Relaxed structures: HgZn3Se2Te2

The amount of As in HgZn3Se2Te2 was varied, by putting it in place of one Se atom (next to 1 Hg and 3 Zn) in cells of 32 and 16 atoms. In each cell the atoms and the lattice relaxed.

HgZn3Se2Te2 (R3m), relaxed in r2SCAN+rVV10:
{"group": "R3m", "cell": {"a": 4.211, "c": 41.826}, "sites": [["Hg", "3a", 0, 0, 0.4954], ["Se", "3a", 0, 0, 0.4328], ["Se", "3a", 0, 0, 0.9393], ["Te", "3a", 0, 0, 0.1931], ["Te", "3a", 0, 0, 0.6866], ["Zn", "3a", 0, 0, 0.2558], ["Zn", "3a", 0, 0, 0.7496], ["Zn", "3a", 0, 0, 0.9976]]}

HgZn3Se2Te2 (R3m), relaxed in HSE12s:
{"group": "R3m", "cell": {"a": 4.263, "c": 42.066}, "sites": [["Hg", "3a", 0, 0, 0.496], ["Se", "3a", 0, 0, 0.4334], ["Se", "3a", 0, 0, 0.9389], ["Te", "3a", 0, 0, 0.1922], ["Te", "3a", 0, 0, 0.6866], ["Zn", "3a", 0, 0, 0.2553], ["Zn", "3a", 0, 0, 0.7499], ["Zn", "3a", 0, 0, 0.9976]]}

HgZn3Se2Te2 (R3m), relaxed in HSE06:
{"group": "R3m", "cell": {"a": 4.262, "c": 42.065}, "sites": [["Hg", "3a", 0, 0, 0.496], ["Se", "3a", 0, 0, 0.4333], ["Se", "3a", 0, 0, 0.939], ["Te", "3a", 0, 0, 0.1923], ["Te", "3a", 0, 0, 0.6866], ["Zn", "3a", 0, 0, 0.2553], ["Zn", "3a", 0, 0, 0.7498], ["Zn", "3a", 0, 0, 0.9976]]}

As substituting for Se (next to 1 Hg and 3 Zn) in HgZn3Se2Te2 (R3m), 12.5% As, spin-polarized, relaxed in r2SCAN:
{"group": "R3m", "cell": {"a": 8.399, "c": 42.385}, "sites": [["As", "3a", 0, 0, 0.0699], ["Hg", "3a", 0, 0, 0.0112], ["Hg", "9b", 0.1697, 0.3394, 0.3386], ["Se", "3a", 0, 0, 0.561], ["Se", "9b", 0.0009, 0.5004, 0.0669], ["Se", "9b", 0.1667, 0.3334, 0.8934], ["Te", "3a", 0, 0, 0.3068], ["Te", "3a", 0, 0, 0.8128], ["Te", "9b", 0.1682, 0.3364, 0.1465], ["Te", "9b", 0.1712, 0.3423, 0.6397], ["Zn", "3a", 0, 0, 0.2438], ["Zn", "3a", 0, 0, 0.5031], ["Zn", "3a", 0, 0, 0.75], ["Zn", "9b", 0.009, 0.5045, 0.7499], ["Zn", "9b", 0.1668, 0.3335, 0.5769], ["Zn", "9b", 0.1674, 0.3349, 0.8351]]}

As substituting for Se (next to 1 Hg and 3 Zn) in HgZn3Se2Te2 (R3m), 12.5% As, spin-polarized, relaxed in PBEsol:
{"group": "R3m", "cell": {"a": 8.343, "c": 42.032}, "sites": [["As", "3a", 0, 0, 0.9297], ["Hg", "3a", 0, 0, 0.9887], ["Hg", "9b", 0.0063, 0.5032, 0.995], ["Se", "3a", 0, 0, 0.4386], ["Se", "9b", 0.0001, 0.5001, 0.4399], ["Se", "9b", 0.1672, 0.3343, 0.2666], ["Te", "3a", 0, 0, 0.1873], ["Te", "3a", 0, 0, 0.6931], ["Te", "9b", 0.0037, 0.5018, 0.1869], ["Te", "9b", 0.0106, 0.5053, 0.6935], ["Zn", "3a", 0, 0, 0.2502], ["Zn", "3a", 0, 0, 0.4965], ["Zn", "3a", 0, 0, 0.7561], ["Zn", "9b", 0.0007, 0.5003, 0.7563], ["Zn", "9b", 0.0017, 0.5008, 0.4983], ["Zn", "9b", 0.1703, 0.3407, 0.5835]]}

As substituting for Se (next to 1 Hg and 3 Zn) in HgZn3Se2Te2 (R3m), 12.5% As, spin-polarized, relaxed in r2SCAN+rVV10:
{"group": "R3m", "cell": {"a": 8.349, "c": 42.196}, "sites": [["As", "3a", 0, 0, 0.07], ["Hg", "3a", 0, 0, 0.0113], ["Hg", "9b", 0.1699, 0.3398, 0.3387], ["Se", "3a", 0, 0, 0.5611], ["Se", "9b", 0.001, 0.5005, 0.067], ["Se", "9b", 0.1668, 0.3335, 0.8934], ["Te", "3a", 0, 0, 0.3068], ["Te", "3a", 0, 0, 0.8127], ["Te", "9b", 0.1683, 0.3367, 0.1464], ["Te", "9b", 0.1714, 0.3428, 0.6396], ["Zn", "3a", 0, 0, 0.2438], ["Zn", "3a", 0, 0, 0.5033], ["Zn", "3a", 0, 0, 0.75], ["Zn", "9b", 0.0084, 0.5042, 0.7499], ["Zn", "9b", 0.1668, 0.3337, 0.5768], ["Zn", "9b", 0.1675, 0.335, 0.8351]]}

As substituting for Se (next to 1 Hg and 3 Zn) in HgZn3Se2Te2 (R3m), 25% As, relaxed in r2SCAN:
16
Lattice="-2.0898 3.6197 0 2.0898 3.6197 0 0 -2.4131 -28.445" pbc="T T T"
Zn 0 4.826 -28.353
Se 0 4.826 -25.92
Zn 0 2.413 -25.159
Te 0 2.413 -22.529
Hg 0 0 -20.921
As 0 0 -18.403
Zn 0 4.826 -17.824
Te 0 4.826 -15.084
Zn 0 2.413 -14.11
Se 0 2.413 -11.625
Zn 0 0 -10.935
Te 0 0 -8.251
Hg 0 4.826 -6.883
Se 0 4.826 -4.262
Zn 0 2.413 -3.521
Te 0 2.413 -0.891

As substituting for Se (next to 1 Hg and 3 Zn) in HgZn3Se2Te2 (R3m), 25% As, relaxed in PBEsol:
16
Lattice="-2.0751 3.5943 0 2.0751 3.5943 0 0 -2.3962 -28.2191" pbc="T T T"
Zn 0 4.792 -28.121
Se 0 4.792 -25.701
Zn 0 2.396 -24.952
Te 0 2.396 -22.337
Hg 0 0 -20.769
As 0 0 -18.258
Zn 0 4.792 -17.69
Te 0 4.792 -14.98
Zn 0 2.396 -14
Se 0 2.396 -11.534
Zn 0 0 -10.848
Te 0 0 -8.186
Hg 0 4.792 -6.827
Se 0 4.792 -4.229
Zn 0 2.396 -3.495
Te 0 2.396 -0.882

As substituting for Se (next to 1 Hg and 3 Zn) in HgZn3Se2Te2 (R3m), 25% As, relaxed in r2SCAN+rVV10:
16
Lattice="-2.0768 3.5971 0 2.0768 3.5971 0 0 -2.3981 -28.3268" pbc="T T T"
Zn 0 4.796 -28.231
Se 0 4.796 -25.809
Zn 0 2.398 -25.053
Te 0 2.398 -22.434
Hg 0 0 -20.831
As 0 0 -18.323
Zn 0 4.796 -17.75
Te 0 4.796 -15.029
Zn 0 2.398 -14.05
Se 0 2.398 -11.58
Zn 0 0 -10.894
Te 0 0 -8.225
Hg 0 4.796 -6.848
Se 0 4.796 -4.244
Zn 0 2.398 -3.507
Te 0 2.398 -0.889

As substituting for Se (next to 1 Hg and 3 Zn) in HgZn3Se2Te2 (R3m), 25% As, relaxed in HSE06:
16
Lattice="-2.1047 3.6455 0 2.1047 3.6455 0 0 -2.4303 -28.4614" pbc="T T T"
Zn 0 4.861 -28.376
Se 0 4.861 -25.92
Zn 0 2.43 -25.168
Te 0 2.43 -22.515
Hg 0 0 -20.97
As 0 0 -18.466
Zn 0 4.861 -17.807
Te 0 4.861 -15.081
Zn 0 2.43 -14.117
Se 0 2.43 -11.612
Zn 0 0 -10.925
Te 0 0 -8.222
Hg 0 4.861 -6.909
Se 0 4.861 -4.284
Zn 0 2.43 -3.542
Te 0 2.43 -0.893
